Relaxed structures: Y2In3AlN6

In Y2In3AlN6 at 4 GPa, every Al atom was replaced by B or Ga. Each began in the structure of Y2In3AlN6, and the atoms and the lattice relaxed at 4 GPa within its symmetry.

Y2In3BN6 (Pmm2), at 4 GPa, relaxed in PBEsol (VASP):
{"group": "Pmm2", "cell": {"a": 3.228, "b": 4.508, "c": 10.215}, "sites": [["B", "1d", 0.5, 0.5, 0.7905], ["In", "1a", 0, 0, 0.9833], ["In", "1d", 0.5, 0.5, 0.1456], ["In", "1d", 0.5, 0.5, 0.4868], ["N", "1b", 0, 0.5, 0.0099], ["N", "1b", 0, 0.5, 0.3472], ["N", "1b", 0, 0.5, 0.7387], ["N", "1c", 0.5, 0, 0.1624], ["N", "1c", 0.5, 0, 0.5073], ["N", "1c", 0.5, 0, 0.8324], ["Y", "1a", 0, 0, 0.3189], ["Y", "1a", 0, 0, 0.6768]]}

Y2In3GaN6 (Pmm2), at 4 GPa, relaxed in PBEsol (VASP):
{"group": "Pmm2", "cell": {"a": 3.279, "b": 4.678, "c": 9.769}, "sites": [["Ga", "1d", 0.5, 0.5, 0.8348], ["In", "1a", 0, 0, 0.9951], ["In", "1d", 0.5, 0.5, 0.1591], ["In", "1d", 0.5, 0.5, 0.504], ["N", "1b", 0, 0.5, 0.3318], ["N", "1b", 0, 0.5, 0.6841], ["N", "1b", 0, 0.5, 0.9852], ["N", "1c", 0.5, 0, 0.1589], ["N", "1c", 0.5, 0, 0.5015], ["N", "1c", 0.5, 0, 0.8397], ["Y", "1a", 0, 0, 0.329], ["Y", "1a", 0, 0, 0.677]]}
